Relaxed structures: Ti2MoAl

In Ti2MoAl, every Al atom was replaced by Ni, Ir or Pt. Each began in the structure of Ti2MoAl, and the atoms and the lattice relaxed within its symmetry.

Ti2MoNi (Fm-3m), relaxed in PBEsol (VASP):
{"group": "Fm-3m", "cell": {"a": 6.078}, "sites": [["Mo", "4a", 0, 0, 0], ["Ni", "4b", 0, 0, 0.5], ["Ti", "8c", 0.25, 0.25, 0.25]]}

Ti2MoIr (Fm-3m), relaxed in PBEsol (VASP):
{"group": "Fm-3m", "cell": {"a": 6.174}, "sites": [["Ir", "4b", 0, 0, 0.5], ["Mo", "4a", 0, 0, 0], ["Ti", "8c", 0.25, 0.25, 0.25]]}

Ti2MoIr (Fm-3m), held on the lattice of Ti2MoAl, relaxed in PBEsol (VASP):
{"group": "Fm-3m", "cell": {"a": 6.287}, "sites": [["Ir", "4b", 0, 0, 0.5], ["Mo", "4a", 0, 0, 0], ["Ti", "8c", 0.25, 0.25, 0.25]]}
